Relaxed structures from a DFT study of S on O's site in YOF (R-3m)

They can include metastable forms and reference structures, such as a clean host or a free molecule. Learned potentials proposed many of the starting structures, and made any amorphous part.

A periodic cell (F44O43SY44, charge -1, atomic moments summing to 0.6 μB), relaxed in r2SCAN:
132
Lattice="-1.8981 -1.0959 12.5995 -11.3886 2.1917 -6.2998 3.7962 -10.9587 -6.2998" pbc="T T T"
S -7.542 -8.723 -10.599
O -7.602 -4.392 -8.6
O -5.717 -7.675 -8.523
Y -3.786 -8.719 -8.069
Y -5.644 -5.482 -8.068
Y -7.605 -8.765 -7.982
F -1.921 -9.88 -6.997
F -7.625 -6.581 -6.977
F -9.488 -3.295 -7.002
F -3.772 -6.56 -6.948
F -9.345 0.901 -5.738
F -7.605 -8.773 -5.599
F -3.817 -8.764 -5.629
F -0.103 -8.706 -5.647
F -9.504 -5.494 -5.619
F -5.705 -5.482 -5.635
F -1.909 -5.454 -5.612
F -7.597 -2.222 -5.629
Y -5.711 -9.868 -4.571
Y -1.963 -9.854 -4.579
Y 1.671 -9.704 -4.602
Y -7.601 -6.587 -4.573
Y -3.815 -6.566 -4.574
Y -0.054 -6.52 -4.572
Y -9.475 -3.34 -4.566
Y -5.705 -3.294 -4.585
Y -7.597 -0.03 -4.589
O -5.705 -7.673 -4.023
O -1.93 -7.657 -4.009
O 1.817 -7.6 -4.001
O -7.596 -4.412 -4.019
O -3.811 -4.378 -4.021
O -9.489 -1.173 -4.019
O -5.693 -1.107 -4.027
O -5.709 -9.86 -2.291
O -1.912 -9.857 -2.305
O 1.849 -9.83 -2.3
O -7.602 -6.586 -2.292
O -3.818 -6.571 -2.301
O -0.037 -6.558 -2.29
O -9.492 -3.282 -2.309
O -5.726 -3.289 -2.328
O -1.922 -3.287 -2.298
O -11.395 -0.035 -2.302
O -7.617 0.004 -2.311
O -3.809 -0.009 -2.303
Y -5.701 -7.669 -1.758
Y -0.016 -4.382 -1.755
Y -5.721 -1.093 -1.756
Y -9.489 -7.67 -1.698
Y -1.92 -7.669 -1.735
Y 1.888 -7.654 -1.735
Y -7.602 -4.38 -1.734
Y -3.827 -4.377 -1.741
Y -9.494 -1.095 -1.744
Y -1.92 -1.104 -1.716
F -3.787 -8.781 -0.704
F -0.022 -8.759 -0.683
F -1.933 -5.481 -0.696
F -9.491 -5.378 -0.734
F -5.713 -5.448 -0.706
F -7.602 -2.179 -0.702
F -3.892 -2.223 -0.74
F -0.022 -2.244 -0.688
F -9.516 1.089 -0.68
F -7.559 -8.741 -0.62
F -5.57 -7.591 0.591
F -9.605 -7.433 0.576
F -0.001 -4.49 0.642
F -2.045 -1.243 0.593
F 0.002 -10.962 0.675
F -1.896 -7.681 0.68
F -3.804 -4.378 0.672
F -7.595 -4.341 0.669
F -9.497 -1.091 0.683
F -5.721 -1.092 0.678
Y 0.003 -8.784 1.739
Y -1.897 -5.517 1.735
Y -9.52 -5.448 1.719
Y -0.006 -2.446 1.685
Y -11.392 -2.174 1.735
Y -7.59 -2.198 1.723
Y -3.803 -2.192 1.716
Y -3.787 -8.744 1.766
Y -7.257 -8.56 1.779
Y -5.662 -5.472 1.767
O -5.616 -9.939 2.253
O -1.884 -9.868 2.286
O 1.894 -9.871 2.294
O 0.004 -6.604 2.3
O -3.736 -6.545 2.286
O -7.622 -6.449 2.255
O -1.92 -3.353 2.289
O -9.5 -3.263 2.289
O -5.686 -3.275 2.281
O -11.399 0.005 2.293
O -7.619 0.004 2.288
O -3.864 0.023 2.265
O -3.731 -8.785 4.033
O 0.007 -8.78 4.023
O -1.892 -5.486 4.021
O -5.669 -5.405 4.035
O -11.395 -2.192 4.009
O -7.571 -2.196 3.979
O -3.779 -2.172 3.99
Y -3.825 -6.59 4.543
Y -1.891 -9.874 4.552
Y -0.002 -6.574 4.569
Y -9.48 -3.295 4.551
Y -5.685 -3.261 4.558
Y -1.898 -3.298 4.564
Y -11.39 -0.003 4.596
Y -7.598 -0.003 4.565
Y -3.806 0.012 4.554
F -9.402 -1.149 5.549
F -0.059 -10.98 5.643
F -1.891 -7.653 5.622
F -7.593 -4.376 5.603
F -3.78 -4.36 5.622
F 0.002 -4.384 5.624
F -5.683 -1.088 5.603
F -1.896 -1.087 5.616
F -0.023 -6.547 6.989
F -5.694 -3.279 6.977
F -1.899 -3.272 6.987
F -7.567 -0.011 6.965
Y -3.815 -4.364 8.026
Y -5.705 -1.094 8.028
Y -1.908 -1.096 8.051
O -1.916 -5.45 8.587
O -3.801 -2.184 8.59
O -1.905 -1.097 10.336

A periodic cell (F44O43SY44, charge +1, atomic moments summing to 0.8 μB), relaxed in r2SCAN:
132
Lattice="-1.8981 -1.0959 12.5995 -11.3886 2.1917 -6.2998 3.7962 -10.9587 -6.2998" pbc="T T T"
S -7.601 -8.908 -10.413
O -5.684 -7.629 -8.571
O -7.588 -4.4 -8.612
Y -3.793 -8.76 -8.03
Y -5.672 -5.44 -8.024
Y -7.594 -8.651 -7.806
F -1.931 -9.878 -6.999
F -3.785 -6.567 -6.982
F -9.463 -3.302 -7.006
F -7.597 -6.537 -6.937
F -9.37 0.974 -5.709
F -3.824 -8.772 -5.624
F -0.093 -8.72 -5.64
F -9.498 -5.504 -5.606
F -5.697 -5.476 -5.613
F -1.915 -5.453 -5.622
F -7.595 -2.216 -5.61
F -7.6 -8.748 -5.548
Y -1.956 -9.858 -4.569
Y 1.668 -9.697 -4.586
Y -3.815 -6.566 -4.567
Y -0.052 -6.52 -4.586
Y -9.464 -3.375 -4.555
Y -5.702 -3.289 -4.567
Y -7.597 -0.012 -4.593
Y -5.696 -9.874 -4.539
Y -7.595 -6.578 -4.512
O -5.702 -7.676 -4.003
O -1.924 -7.66 -4.016
O 1.844 -7.593 -4.03
O -7.592 -4.412 -3.993
O -3.806 -4.377 -4.014
O -9.503 -1.194 -4.029
O -5.701 -1.095 -4.017
O -11.389 0.154 -2.426
O -5.698 -9.868 -2.277
O -1.902 -9.861 -2.298
O 1.883 -9.807 -2.275
O -7.599 -6.592 -2.257
O -3.812 -6.577 -2.299
O -0.024 -6.568 -2.307
O -9.489 -3.303 -2.273
O -5.721 -3.294 -2.309
O -1.906 -3.293 -2.299
O -7.626 0.012 -2.325
O -3.804 -0.002 -2.29
Y -0.008 -4.402 -1.793
Y -9.469 -1.095 -1.762
Y -0.007 -10.938 -1.729
Y -9.495 -7.688 -1.693
Y -5.684 -7.673 -1.74
Y -1.915 -7.668 -1.743
Y 1.878 -7.628 -1.73
Y -7.59 -4.39 -1.714
Y -3.811 -4.384 -1.743
Y -5.708 -1.102 -1.748
Y -1.927 -1.111 -1.728
F -3.788 -8.778 -0.689
F -0.015 -8.752 -0.678
F -9.495 -5.487 -0.666
F -5.695 -5.464 -0.684
F -1.937 -5.497 -0.701
F 0.014 -2.275 -0.711
F -7.605 -2.169 -0.706
F -3.879 -2.223 -0.732
F -9.538 1.097 -0.67
F -7.57 -8.767 -0.634
F -0.004 -4.586 0.605
F -1.993 -1.273 0.582
F 0.016 -10.963 0.678
F -9.495 -7.655 0.732
F -1.898 -7.689 0.691
F -5.614 -7.627 0.663
F -7.587 -4.36 0.681
F -3.787 -4.386 0.689
F -9.49 -1.096 0.677
F -5.705 -1.091 0.686
Y -0.011 -2.569 1.544
Y -3.749 -8.781 1.734
Y -7.365 -8.623 1.711
Y -1.922 -5.566 1.743
Y -9.486 -5.461 1.728
Y -5.656 -5.426 1.733
Y -11.382 -2.175 1.721
Y -7.589 -2.19 1.727
Y -3.791 -2.188 1.708
Y 0.012 -8.793 1.751
O -1.884 -9.877 2.292
O 1.895 -9.878 2.325
O -5.653 -9.845 2.287
O -3.799 -6.593 2.307
O 0 -6.616 2.32
O -7.539 -6.519 2.283
O -1.89 -3.388 2.285
O -9.488 -3.283 2.283
O -5.676 -3.269 2.284
O -11.395 0.005 2.289
O -7.61 -0.001 2.296
O -3.834 0.026 2.276
O -3.789 -8.772 4.014
O 0.001 -8.79 4.04
O -5.672 -5.455 4.013
O -1.896 -5.493 4.029
O -11.383 -2.203 3.985
O -7.571 -2.201 3.985
O -3.77 -2.165 3.982
Y -1.924 -3.283 4.546
Y -1.909 -9.87 4.556
Y -3.795 -6.576 4.577
Y 0 -6.588 4.576
Y -9.48 -3.29 4.551
Y -5.684 -3.27 4.559
Y -11.375 -0.018 4.572
Y -7.588 -0.011 4.569
F 0 -4.247 5.527
F -1.898 -7.665 5.621
F -7.589 -4.376 5.604
F -3.778 -4.35 5.599
F -9.425 -1.148 5.569
F -5.68 -1.091 5.609
F -1.856 -1.086 5.628
F -0.037 -10.974 5.677
F -0.002 -6.502 6.949
F -5.696 -3.284 6.977
F -1.902 -3.276 6.98
F -7.591 -0.007 6.985
Y -3.814 -4.368 8.025
Y -5.7 -1.106 8.032
Y -1.917 -1.109 8.073
O -1.908 -5.458 8.566
O -3.805 -2.19 8.591
O -1.906 -1.116 10.353

A periodic cell (F44O43SY44, charge +3, atomic moments summing to 0.8 μB), relaxed in r2SCAN:
132
Lattice="-1.8981 -1.0959 12.5995 -11.3886 2.1917 -6.2998 3.7962 -10.9587 -6.2998" pbc="T T T"
S -7.688 -8.889 -10.185
O -7.589 -4.393 -8.608
O -5.665 -7.612 -8.522
Y -3.757 -8.75 -8.032
Y -5.652 -5.395 -8.01
Y -7.49 -8.498 -7.6
F -1.923 -9.868 -7.002
F -3.768 -6.566 -6.974
F -9.472 -3.296 -7.015
F -7.6 -6.446 -6.872
F -3.881 -8.807 -5.66
F -0.132 -8.703 -5.676
F -9.509 -5.475 -5.603
F -5.687 -5.452 -5.601
F -1.918 -5.424 -5.633
F -7.647 -2.182 -5.568
F -9.574 1.061 -5.562
F -7.592 -8.705 -5.447
Y 1.612 -9.641 -4.713
Y -1.98 -9.851 -4.574
Y -3.822 -6.548 -4.566
Y -0.086 -6.494 -4.612
Y -7.609 0.001 -4.566
Y -5.689 -9.87 -4.505
Y -7.588 -6.535 -4.455
Y -9.472 -3.362 -4.524
Y -5.703 -3.277 -4.55
O 1.829 -7.558 -4.093
O -5.691 -7.66 -3.988
O -1.938 -7.656 -4.035
O -7.594 -4.382 -3.962
O -3.81 -4.367 -4.001
O -5.711 -1.079 -4.015
O -9.597 -1.164 -3.945
O -11.348 0.807 -2.893
O 2.033 -9.837 -2.377
O -5.696 -9.856 -2.264
O -1.895 -9.86 -2.298
O -3.801 -6.566 -2.294
O -0.022 -6.57 -2.327
O -5.708 -3.28 -2.29
O -1.909 -3.282 -2.301
O -7.599 0.023 -2.308
O -3.799 0.012 -2.308
O -7.584 -6.577 -2.226
O -9.472 -3.343 -2.207
Y -1.912 -7.658 -1.752
Y 1.884 -7.577 -1.761
Y -0.02 -4.407 -1.817
Y -1.935 -1.103 -1.758
Y -9.491 -7.688 -1.717
Y -5.663 -7.663 -1.727
Y -7.555 -4.398 -1.678
Y -3.8 -4.377 -1.735
Y -9.336 -1.17 -1.694
Y -5.67 -1.087 -1.744
F 0.083 -8.79 -0.763
F 0.011 -2.259 -0.777
F -3.78 -8.765 -0.682
F -5.662 -5.451 -0.652
F -1.928 -5.487 -0.698
F -7.563 -2.161 -0.684
F -3.847 -2.192 -0.71
F -9.662 0.995 -0.69
F -7.571 -8.755 -0.621
F -9.518 -5.613 -0.585
F 0.102 -10.979 0.619
F -0.003 -4.561 0.584
F -1.936 -1.228 0.592
F -1.852 -7.687 0.664
F -5.623 -7.621 0.682
F -7.598 -4.345 0.689
F -3.745 -4.339 0.728
F -9.486 -1.141 0.701
F -5.695 -1.076 0.704
F -9.507 -7.899 0.893
Y -0.029 -2.553 1.405
Y -3.742 -8.775 1.709
Y 0.029 -8.779 1.724
Y -7.367 -8.6 1.72
Y -9.474 -5.43 1.74
Y -5.645 -5.411 1.738
Y -3.796 -2.166 1.71
Y -1.914 -5.55 1.751
Y -11.383 -2.154 1.759
Y -7.592 -2.181 1.76
O -1.867 -9.873 2.249
O 1.903 -9.861 2.338
O -5.666 -9.842 2.281
O -3.788 -6.585 2.296
O 0 -6.591 2.315
O -7.542 -6.507 2.285
O -9.49 -3.287 2.316
O -5.683 -3.251 2.3
O -1.826 -3.334 2.346
O -11.393 0.019 2.309
O -7.614 0.003 2.314
O -3.82 0.058 2.264
O -3.788 -8.771 3.987
O -0.002 -8.782 4.006
O -5.674 -5.438 4.017
O -11.391 -2.183 3.993
O -7.603 -2.17 4.026
O -3.805 -2.141 3.985
O -1.913 -5.495 4.053
Y -1.911 -9.861 4.511
Y -3.809 0.022 4.539
Y -3.808 -6.59 4.573
Y -0.011 -6.62 4.558
Y -9.502 -3.271 4.577
Y -2.052 -3.333 4.594
Y -5.723 -3.248 4.574
Y -11.38 0.011 4.572
Y -7.591 0.01 4.593
F -0.004 -3.861 5.297
F -1.677 -1.144 5.543
F -0.043 -10.939 5.635
F -1.893 -7.671 5.615
F -7.618 -4.353 5.618
F -3.818 -4.336 5.596
F -9.53 -1.089 5.642
F -5.667 -1.06 5.611
F 0.008 -6.342 6.856
F -5.711 -3.272 6.978
F -1.912 -3.29 6.982
F -7.61 -0.01 6.985
Y -3.832 -4.361 8.033
Y -5.705 -1.1 8.012
Y -1.916 -1.106 8.08
O -1.914 -5.45 8.563
O -3.807 -2.178 8.581
O -1.912 -1.106 10.344

A periodic cell (F44O43SY44, charge +6), relaxed in r2SCAN:
132
Lattice="-1.8981 -1.0959 12.5995 -11.3886 2.1917 -6.2998 3.7962 -10.9587 -6.2998" pbc="T T T"
O -7.143 -7.631 -9.393
O -7.676 -4.371 -8.628
Y -3.617 -8.96 -8.017
Y -5.794 -5.29 -8.032
F -5.26 -7.483 -7.647
Y -7.268 -8.642 -7.279
F -1.894 -9.961 -7.007
F -9.518 -3.287 -7.013
F -7.601 -6.533 -6.874
F -0.277 -8.616 -5.825
F -2.13 -5.644 -5.799
F -3.813 -8.715 -5.696
F -5.548 -5.527 -5.706
F -9.498 -5.443 -5.634
F -7.706 -2.152 -5.557
F -9.857 1.286 -5.452
Y 1.486 -9.636 -5.177
F -7.523 -8.735 -5.231
Y -0.109 -6.537 -4.617
Y -1.993 -9.855 -4.546
Y -3.813 -6.567 -4.459
Y -9.479 -3.323 -4.54
Y -5.682 -3.288 -4.546
Y -7.63 -0.036 -4.54
Y -7.576 -6.503 -4.449
O 1.796 -7.761 -4.074
O -5.659 -7.67 -3.958
O -1.928 -7.684 -3.972
O -7.558 -4.37 -3.991
O -3.805 -4.39 -3.982
O -5.721 -1.115 -4.033
O -9.654 -1.065 -3.869
S 2.942 -10.58 -3.298
O -3.826 0.008 -2.357
O -1.957 -9.88 -2.275
O -7.575 -6.565 -2.254
O -0.017 -6.563 -2.33
O -5.66 -3.302 -2.262
O -1.917 -3.277 -2.324
O -7.532 -0.092 -2.303
O -5.705 -9.886 -2.241
O -3.784 -6.563 -2.248
O -9.434 -3.375 -2.237
O 2.111 -10.113 -2.094
Y -9.496 -7.658 -1.819
Y -0.051 -4.397 -1.82
Y -1.926 -1.113 -1.822
Y -5.659 -7.659 -1.734
Y -1.912 -7.661 -1.719
Y 1.831 -7.537 -1.735
Y -7.524 -4.42 -1.672
Y -3.778 -4.378 -1.701
Y -5.616 -1.152 -1.732
Y -9.278 -1.29 -1.648
F 0.103 -8.818 -0.822
F -0.013 -2.247 -0.764
F -9.493 0.913 -0.768
F -3.8 -8.77 -0.663
F -7.561 -8.748 -0.747
F -1.902 -5.463 -0.686
F -9.524 -5.614 -0.624
F -5.666 -5.479 -0.629
F -7.514 -2.232 -0.632
F -3.711 -2.12 -0.62
F 0.104 -11.012 0.572
F 0.004 -4.447 0.62
F -9.586 -7.974 0.657
F -1.858 -7.67 0.651
F -5.657 -7.646 0.67
F -7.608 -4.407 0.725
F -3.778 -4.318 0.736
F -9.469 -1.149 0.704
F -1.714 -0.914 0.664
F -5.667 -1.107 0.763
Y -7.467 -8.62 1.465
Y -0.048 -2.419 1.45
Y -3.816 -8.748 1.692
Y 0.02 -8.745 1.678
Y -9.53 -5.456 1.708
Y -1.895 -5.497 1.708
Y -11.415 -2.192 1.717
Y -5.675 -5.444 1.755
Y -7.602 -2.219 1.79
Y -3.817 -2.173 1.759
Y -9.452 1.038 1.888
O -1.928 -9.853 2.182
O 1.894 -9.839 2.262
O -7.587 -6.588 2.303
O -3.783 -6.572 2.266
O 0.007 -6.553 2.277
O -9.512 -3.309 2.304
O -1.858 -3.257 2.335
O -11.387 -0.028 2.295
O -7.6 -0.019 2.331
O -3.752 0.133 2.276
O -5.848 -9.822 2.369
O -5.682 -3.296 2.363
O -0.422 -1.043 3.336
O -0.025 -8.738 3.927
O -3.866 -8.746 4.018
O -1.889 -5.443 3.997
O -11.448 -2.206 3.952
O -3.819 -2.128 4.046
O -5.722 -5.542 4.097
O -7.647 -2.187 4.065
Y -1.934 -9.821 4.379
Y 0 -6.603 4.528
Y -3.724 -6.532 4.512
Y -11.436 -0.015 4.526
Y -5.751 -3.287 4.606
Y -2.039 -3.322 4.612
Y -9.569 -3.246 4.571
Y -7.638 -0.014 4.633
Y -3.97 0 4.58
F -0.099 -10.902 5.318
F 0.019 -3.943 5.321
F -1.881 -7.609 5.551
F -7.698 -4.367 5.622
F -3.807 -4.385 5.576
F -5.743 -1.077 5.633
F -1.385 -1.266 5.719
F -9.688 -1.065 5.706
F 0.005 -6.466 6.904
F -5.724 -3.311 6.955
F -1.944 -3.341 6.985
F -7.727 0.004 7.026
Y -3.858 -4.382 8.013
Y -5.742 -1.119 8.001
Y -1.934 -1.137 8.067
O -1.984 -5.51 8.51
O -3.834 -2.197 8.548
O -1.918 -1.105 10.296

A periodic cell (F44O43SY44, charge +5, atomic moments summing to 0.8 μB), relaxed in r2SCAN:
132
Lattice="-1.8981 -1.0959 12.5995 -11.3886 2.1917 -6.2998 3.7962 -10.9587 -6.2998" pbc="T T T"
S -7.71 -8.939 -10.047
O -6.619 -8.117 -9.361
O -7.63 -4.347 -8.645
Y -3.668 -8.913 -8.025
Y -5.732 -5.232 -8.02
F -4.974 -7.227 -7.553
Y -7.731 -8.558 -7.402
F -1.907 -9.913 -7.006
F -9.47 -3.297 -7.026
F -7.539 -6.469 -6.927
F -2.145 -5.637 -5.816
F -3.826 -8.75 -5.688
F -0.14 -8.719 -5.687
F -5.574 -5.439 -5.661
F -9.456 -5.488 -5.625
F -7.65 -2.163 -5.573
F -9.617 1.154 -5.576
F -7.587 -8.729 -5.325
Y 1.616 -9.66 -4.729
Y -1.965 -9.862 -4.565
Y -0.103 -6.536 -4.64
Y -7.598 -0.021 -4.579
Y -5.667 -9.881 -4.506
Y -3.821 -6.561 -4.501
Y -9.445 -3.368 -4.549
Y -5.666 -3.266 -4.544
Y -7.575 -6.511 -4.449
O 1.834 -7.582 -4.121
O -5.68 -7.655 -4.001
O -1.929 -7.675 -4.012
O -7.545 -4.368 -3.976
O -3.783 -4.375 -3.986
O -5.698 -1.085 -4.017
O -9.606 -1.126 -3.943
O -0.018 -6.584 -2.353
O -5.686 -9.867 -2.293
O -1.9 -9.872 -2.298
O 2.008 -9.863 -2.328
O -3.783 -6.565 -2.29
O -5.659 -3.28 -2.271
O -1.9 -3.276 -2.306
O -7.563 -0.052 -2.322
O -3.792 0.012 -2.305
O -7.58 -6.562 -2.248
O -9.449 -3.353 -2.226
Y -0.033 -4.425 -1.856
Y -9.507 -7.676 -1.759
Y -5.641 -7.656 -1.777
Y 1.86 -7.579 -1.778
Y -1.901 -7.678 -1.742
Y -7.522 -4.399 -1.678
Y -3.771 -4.379 -1.715
Y -9.313 -1.216 -1.688
Y -5.629 -1.124 -1.732
Y -1.928 -1.099 -1.749
F -9.691 1.096 -0.856
F -7.539 -8.744 -0.773
F 0.011 -2.275 -0.786
F -3.775 -8.782 -0.691
F 0.066 -8.775 -0.748
F -5.665 -5.457 -0.66
F -1.916 -5.491 -0.702
F -7.543 -2.197 -0.669
F -9.51 -5.636 -0.592
F -3.74 -2.156 -0.641
F 0.046 -10.964 0.65
F -5.553 -7.601 0.61
F 0.026 -4.581 0.557
F -1.867 -7.698 0.666
F -7.583 -4.387 0.714
F -3.773 -4.356 0.72
F -9.472 -1.078 0.657
F -5.681 -1.104 0.709
F -1.768 -1.071 0.746
F -9.48 -8.01 0.839
Y -7.304 -8.589 1.402
Y -0.009 -2.595 1.369
Y -3.748 -8.772 1.723
Y 0.018 -8.781 1.704
Y -1.896 -5.56 1.706
Y -9.49 -5.413 1.711
Y -5.64 -5.417 1.749
Y -11.406 -2.16 1.707
Y -3.795 -2.177 1.728
Y -7.582 -2.183 1.76
O -1.905 -9.861 2.268
O 1.899 -9.855 2.313
O -5.731 -9.809 2.318
O -7.534 -6.601 2.301
O -3.776 -6.587 2.284
O 0.026 -6.594 2.283
O -1.832 -3.36 2.285
O -9.495 -3.263 2.279
O -5.674 -3.273 2.327
O -11.395 0.005 2.284
O -7.601 0.005 2.298
O -3.813 0.049 2.27
O -0.304 -1.406 3.448
O -11.429 -2.201 3.938
O -0.006 -8.779 3.983
O -1.875 -5.488 4.016
O -7.609 -2.169 4.024
O -3.793 -2.148 3.998
O -3.832 -8.754 4.055
O -5.672 -5.479 4.073
Y -1.899 -9.857 4.515
Y -3.727 -6.552 4.52
Y 0.016 -6.631 4.532
Y -11.387 -0.013 4.515
Y -2.045 -3.349 4.565
Y -9.537 -3.234 4.552
Y -5.716 -3.236 4.587
Y -7.592 0.008 4.589
Y -3.841 0.023 4.552
F 0.003 -3.823 5.289
F -0.059 -10.919 5.617
F -1.871 -7.65 5.601
F -3.785 -4.378 5.595
F -7.646 -4.311 5.611
F -9.579 -1.08 5.636
F -5.69 -1.072 5.619
F -1.794 -1.13 5.665
F 0.039 -6.355 6.834
F -5.7 -3.284 6.966
F -1.919 -3.295 6.97
F -7.654 0.002 7.002
Y -3.847 -4.351 8.024
Y -5.713 -1.092 8.017
Y -1.955 -1.126 8.116
O -1.971 -5.499 8.488
O -3.829 -2.189 8.597
O -1.92 -1.108 10.348

A periodic cell (F22O21SY22, charge +2), relaxed in r2SCAN:
66
Lattice="7.5924 -6.5752 0 -7.5924 -2.1917 6.2998 -1.8981 -7.6711 -6.2998" pbc="T T T"
F -0.21 -8.653 -5.362
Y 3.464 -12.93 -4.869
Y 1.817 -9.78 -4.543
O -0.017 -11.038 -4.008
O 3.701 -10.923 -4.008
O 1.942 -7.612 -4.008
S -2.126 -7.558 -3.938
O -3.227 -6.899 -2.809
O -5.685 -9.861 -2.317
O 5.715 -9.871 -2.3
O 1.858 -9.824 -2.291
O -0.026 -13.204 -2.247
O -1.847 -9.897 -2.238
O 0.032 -6.593 -2.234
Y 3.821 -10.832 -1.754
Y 0.026 -11.016 -1.733
Y -3.797 -10.945 -1.697
Y -5.762 -7.758 -1.744
Y 1.941 -7.651 -1.709
Y 5.72 -7.685 -1.734
Y 0.001 -4.393 -1.729
Y -1.684 -7.795 -1.396
F 2.237 -12.234 -1.025
F -1.908 -12.011 -0.682
F 3.768 -8.8 -0.749
F -3.778 -8.632 -0.688
F -2.067 -5.574 -0.685
F 1.895 -5.493 -0.683
F -5.79 -11.901 -0.602
F -7.528 -8.803 -0.64
F 0.091 -8.824 -0.553
F 0.026 -2.236 -0.629
F -1.93 -14.144 0.613
F 0.152 -11.086 0.596
F 5.547 -7.699 0.583
F 3.636 -4.249 0.564
F -3.792 -10.916 0.683
F 1.94 -7.668 0.723
F -5.682 -7.58 0.655
F -0.076 -4.488 0.653
F -3.851 -4.337 0.688
F -1.85 -7.698 0.809
Y -1.889 -12.063 1.707
Y 3.808 -8.755 1.733
Y -7.407 -8.622 1.731
Y 1.828 -5.529 1.748
Y -0.021 -2.44 1.729
Y -3.746 -8.785 1.754
Y 0.048 -8.778 1.821
Y -1.95 -5.491 1.773
Y -5.666 -5.442 1.762
O -1.836 -9.9 2.27
O 1.907 -9.851 2.347
O -3.808 -6.585 2.28
O -0.037 -6.58 2.328
O -7.571 -6.538 2.319
O 3.771 -6.482 2.308
O -1.918 -3.321 2.311
O -3.761 -8.772 4.002
O -5.705 -5.471 4.008
O 0.005 -8.759 4.074
O -1.952 -5.447 4.051
Y -3.844 -6.571 4.514
Y -0.034 -6.552 4.592
Y -5.704 -3.287 4.592
F -1.955 -7.639 5.546

A periodic cell (F44O43SY44, charge +2), relaxed in r2SCAN:
132
Lattice="-1.8981 -1.0959 12.5995 -11.3886 2.1917 -6.2998 3.7962 -10.9587 -6.2998" pbc="T T T"
S -7.805 -8.649 -10.26
O -7.578 -4.383 -8.61
O -5.642 -7.686 -8.536
Y -3.736 -8.764 -8.028
Y -5.672 -5.471 -8.036
Y -7.377 -8.893 -7.7
F -1.93 -9.876 -7.004
F -7.735 -6.673 -7.009
F -3.767 -6.556 -6.982
F -9.472 -3.292 -7.008
F -0.192 -8.649 -5.725
F -5.75 -5.521 -5.662
F -3.803 -8.746 -5.591
F -9.534 -5.469 -5.635
F -1.906 -5.451 -5.618
F -7.583 -2.21 -5.623
F -7.554 -8.805 -5.499
F -9.683 1.2 -5.427
Y 1.554 -9.66 -4.885
Y -3.818 -6.559 -4.576
Y -0.063 -6.485 -4.566
Y -9.475 -3.338 -4.557
Y -5.714 -3.281 -4.576
Y -7.603 -0.01 -4.551
Y -5.7 -9.88 -4.475
Y -1.999 -9.837 -4.543
Y -7.593 -6.567 -4.543
O -5.697 -7.666 -3.992
O 1.791 -7.675 -3.988
O -1.917 -7.642 -3.996
O -7.596 -4.407 -4.014
O -3.822 -4.376 -4.03
O -9.481 -1.156 -4.018
O -5.722 -1.09 -4.015
O 2.484 -10.2 -2.832
O -1.947 -9.856 -2.25
O -7.597 -6.571 -2.282
O -3.805 -6.56 -2.3
O -0.017 -6.521 -2.273
O -9.481 -3.293 -2.297
O -5.728 -3.282 -2.315
O -1.932 -3.269 -2.303
O -7.62 0.007 -2.305
O -3.83 0.012 -2.314
O -5.72 -9.855 -2.242
O -11.35 -0.04 -2.228
Y -1.922 -7.638 -1.759
Y -9.486 -7.645 -1.738
Y -5.692 -7.647 -1.737
Y 1.92 -7.529 -1.746
Y -7.595 -4.38 -1.724
Y -3.827 -4.369 -1.746
Y -0.038 -4.346 -1.748
Y -9.464 -1.151 -1.71
Y -5.715 -1.096 -1.74
Y -1.95 -1.1 -1.745
F 0.34 -8.956 -1
F -3.806 -8.735 -0.673
F -5.7 -5.455 -0.687
F -1.944 -5.461 -0.679
F -9.506 -5.417 -0.707
F -7.591 -2.184 -0.66
F -3.88 -2.207 -0.722
F -7.591 -8.749 -0.634
F -0.03 -2.204 -0.633
F -9.389 1.039 -0.587
F -1.755 -7.732 0.584
F -9.574 -7.538 0.599
F -2.08 -1.069 0.586
F -0.043 -10.932 0.667
F -5.648 -7.612 0.674
F 0.009 -4.459 0.656
F -7.604 -4.378 0.699
F -3.814 -4.343 0.7
F -9.517 -1.104 0.719
F -5.705 -1.06 0.718
Y -3.755 -8.758 1.696
Y 0.026 -8.772 1.747
Y -7.385 -8.638 1.716
Y -9.501 -5.461 1.713
Y -1.901 -5.504 1.721
Y -5.67 -5.425 1.725
Y 0.005 -2.444 1.724
Y -11.397 -2.174 1.748
Y -3.814 -2.172 1.711
Y -7.615 -2.186 1.754
O 1.905 -9.863 2.284
O -5.636 -9.844 2.266
O -1.9 -9.85 2.261
O -3.765 -6.58 2.254
O -0.009 -6.579 2.303
O -7.571 -6.544 2.287
O -9.506 -3.284 2.306
O -5.713 -3.26 2.302
O -1.909 -3.308 2.277
O -11.42 0.006 2.341
O -7.623 -0.001 2.33
O -3.848 0.106 2.317
O -0.001 -8.76 3.984
O -3.792 -8.742 3.982
O -5.681 -5.478 3.991
O -1.905 -5.452 3.997
O -11.409 -2.184 4.031
O -7.623 -2.178 4.048
O -3.792 -2.198 3.984
Y -1.932 -9.834 4.483
Y -3.784 -6.561 4.554
Y -0.007 -6.566 4.567
Y -9.501 -3.269 4.573
Y -5.714 -3.302 4.563
Y -1.899 -3.298 4.571
Y -3.907 -0.084 4.566
Y -11.435 0.01 4.594
Y -7.631 0.008 4.608
F -0.08 -10.908 5.522
F -1.891 -7.622 5.588
F -7.588 -4.406 5.597
F -3.805 -4.361 5.61
F -0.005 -4.419 5.639
F -5.685 -1.111 5.585
F -1.891 -0.922 5.591
F -9.594 -1.054 5.686
F -1.901 -3.209 6.945
F -0.018 -6.589 7.026
F -5.722 -3.271 6.974
F -7.583 -0.014 6.965
Y -3.832 -4.358 8.015
Y -5.723 -1.098 8.028
Y -1.938 -1.095 8.073
O -1.929 -5.424 8.581
O -3.823 -2.179 8.578
O -1.938 -1.086 10.339
